Relaxed structures: NaTlO2

Films of NaTlO2 with (101) faces were cut to different thicknesses. Each has the bulk's composition, and bare surfaces. Indices refer to the conventional cell of the ordered crystal (I41/amd). On the cubic axes of the simpler crystal in which Na and Tl aren't told apart, (101) is of the type {210}. The in-plane lattice was held at the bulk's, and all atoms relaxed.

NaTlO2 (I41/amd), relaxed in HSE06:
{"group": "I4_1/amd", "origin": 2, "cell": {"a": 4.819, "c": 9.286}, "sites": [["Na", "4b", 0, 0.25, 0.375], ["O", "8e", 0, 0.25, 0.1022], ["Tl", "4a", 0, 0.25, 0.875]]}

NaTlO2 (I41/amd), relaxed in r2SCAN+rVV10:
{"group": "I4_1/amd", "origin": 2, "cell": {"a": 4.77, "c": 9.274}, "sites": [["Na", "4b", 0, 0.25, 0.375], ["O", "8e", 0, 0.25, 0.1074], ["Tl", "4a", 0, 0.25, 0.875]]}

The (101) surface of NaTlO2 (I41/amd), 4.3 Å film, relaxed in HSE06:
8
Lattice="4.8139 0 0 -2.407 5.2336 0 0 0 16.2002" pbc="T T F"
Na 2.407 3.899 6.455
O 0 3.875 6.594
Tl 0 2.215 7.847
O 2.407 2.071 7.959
O 0 0.189 8.241
Tl 2.407 0.046 8.353
O 0 3.619 9.606
Na 2.407 3.595 9.745

The (101) surface of NaTlO2 (I41/amd), 4.3 Å film, relaxed in PBEsol:
8
Lattice="4.7919 0 0 -2.3959 5.2651 0 0 0 16.2002" pbc="T T F"
Na 2.396 3.896 6.435
O 0 3.88 6.563
Tl 0 2.237 7.907
O 2.396 2.11 7.979
O 0 0.165 8.221
Tl 2.396 0.037 8.293
O 0 3.659 9.638
Na 2.396 3.643 9.765

The (101) surface of NaTlO2 (I41/amd), 4.3 Å film, relaxed in r2SCAN:
8
Lattice="4.802 0 0 -2.401 5.2365 0 0 0 16.2002" pbc="T T F"
Na 2.401 3.916 6.449
O 0 3.899 6.574
Tl 0 2.216 7.826
O 2.401 2.089 7.94
O 0 0.173 8.26
Tl 2.401 0.046 8.375
O 0 3.599 9.626
Na 2.401 3.582 9.752

The (101) surface of NaTlO2 (I41/amd), 4.3 Å film, relaxed in r2SCAN+rVV10:
8
Lattice="4.7732 0 0 -2.3866 5.2101 0 0 0 16.2002" pbc="T T F"
Na 2.387 3.909 6.443
O 0 3.894 6.571
Tl 0 2.206 7.812
O 2.387 2.083 7.931
O 0 0.167 8.27
Tl 2.387 0.045 8.388
O 0 3.567 9.629
Na 2.387 3.552 9.757

The (101) surface of NaTlO2 (I41/amd), 8.5 Å film, relaxed in HSE06:
16
Lattice="4.8139 0 0 -2.407 5.2336 0 0 0 20.4672" pbc="T T F"
Na 2.407 3.982 6.533
O 0 3.936 6.643
O 2.407 1.985 7.742
Tl 0 2.173 7.661
O 0 0.244 8.419
Tl 2.407 0.05 8.551
O 0 3.445 9.629
Na 2.407 3.248 9.741
Na 0 1.18 10.726
O 2.407 0.983 10.838
Tl 0 4.378 11.916
O 2.407 4.184 12.049
O 0 2.443 12.726
Tl 2.407 2.255 12.806
O 2.407 0.492 13.824
Na 0 0.446 13.934

The (101) surface of NaTlO2 (I41/amd), 8.5 Å film, relaxed in r2SCAN+rVV10:
16
Lattice="4.7732 0 0 -2.3866 5.2101 0 0 0 20.4672" pbc="T T F"
Na 2.387 4.012 6.536
O 0 3.976 6.659
O 2.387 2.025 7.717
Tl 0 2.18 7.673
O 0 0.225 8.459
Tl 2.387 0.067 8.58
Na 2.387 3.241 9.741
O 0 3.394 9.677
Na 0 1.167 10.726
O 2.387 1.015 10.791
Tl 0 4.341 11.887
O 2.387 4.183 12.009
O 0 2.383 12.75
Tl 2.387 2.228 12.794
O 2.387 0.432 13.808
Na 0 0.397 13.931

The (101) surface of NaTlO2 (I41/amd), 12.8 Å film, relaxed in HSE06:
24
Lattice="4.8139 0 0 -2.407 5.2336 0 0 0 24.7342" pbc="T T F"
Na 2.407 3.966 6.531
O 0 3.918 6.639
Tl 0 2.152 7.65
O 2.407 1.967 7.73
O 0 0.226 8.407
Tl 2.407 0.033 8.539
O 0 3.422 9.616
Na 2.407 3.194 9.751
Na 0 1.137 10.774
O 2.407 0.971 10.851
Tl 0 4.336 11.828
O 2.407 4.143 11.937
O 0 2.453 12.797
Tl 2.407 2.26 12.906
O 2.407 0.392 13.883
Na 0 0.225 13.96
Na 0 3.402 14.984
O 2.407 3.174 15.119
Tl 2.407 1.329 16.195
O 0 1.136 16.327
O 0 4.629 17.004
Tl 2.407 4.444 17.085
O 2.407 2.678 18.095
Na 0 2.63 18.203

The (101) surface of NaTlO2 (I41/amd), 12.8 Å film, relaxed in PBEsol:
24
Lattice="4.7919 0 0 -2.3959 5.2651 0 0 0 24.7342" pbc="T T F"
Na 2.396 4.037 6.537
O 0 3.994 6.648
O 2.396 2.025 7.715
Tl 0 2.2 7.671
O 0 0.24 8.428
Tl 2.396 0.06 8.554
O 0 3.44 9.649
Na 2.396 3.233 9.757
O 2.396 1.006 10.835
Na 0 1.154 10.775
Tl 0 4.367 11.834
O 2.396 4.197 11.927
O 0 2.439 12.807
Tl 2.396 2.268 12.9
O 2.396 0.365 13.899
Na 0 0.216 13.96
Na 0 3.403 14.978
O 2.396 3.195 15.086
Tl 2.396 1.311 16.18
O 0 1.13 16.307
O 0 4.611 17.019
Tl 2.396 4.435 17.064
O 2.396 2.641 18.086
Na 0 2.599 18.197

The (101) surface of NaTlO2 (I41/amd), 12.8 Å film, relaxed in r2SCAN:
24
Lattice="4.802 0 0 -2.401 5.2365 0 0 0 24.7342" pbc="T T F"
Na 2.401 3.995 6.535
O 0 3.957 6.645
O 2.401 2 7.716
Tl 0 2.162 7.655
O 0 0.214 8.436
Tl 2.401 0.044 8.562
O 0 3.398 9.648
Na 2.401 3.21 9.751
O 2.401 1.003 10.833
Na 0 1.147 10.773
Tl 0 4.34 11.833
O 2.401 4.181 11.92
O 0 2.419 12.815
Tl 2.401 2.26 12.901
O 2.401 0.36 13.901
Na 0 0.216 13.961
Na 0 3.39 14.984
O 2.401 3.202 15.086
Tl 2.401 1.319 16.172
O 0 1.149 16.298
O 0 4.6 17.018
Tl 2.401 4.438 17.079
O 2.401 2.643 18.09
Na 0 2.605 18.199

The (101) surface of NaTlO2 (I41/amd), 12.8 Å film, relaxed in r2SCAN+rVV10:
24
Lattice="4.7732 0 0 -2.3866 5.2101 0 0 0 24.7342" pbc="T T F"
Na 2.387 3.991 6.549
O 0 3.955 6.668
O 2.387 2.002 7.729
Tl 0 2.157 7.677
O 0 0.208 8.466
Tl 2.387 0.049 8.589
O 0 3.372 9.673
Na 2.387 3.202 9.76
O 2.387 1.011 10.834
Na 0 1.144 10.779
Tl 0 4.318 11.839
O 2.387 4.174 11.915
O 0 2.393 12.819
Tl 2.387 2.248 12.895
O 2.387 0.345 13.9
Na 0 0.212 13.955
Na 0 3.364 14.975
O 2.387 3.195 15.061
Tl 2.387 1.308 16.145
O 0 1.148 16.268
O 0 4.565 17.006
Tl 2.387 4.41 17.057
O 2.387 2.612 18.066
Na 0 2.576 18.185
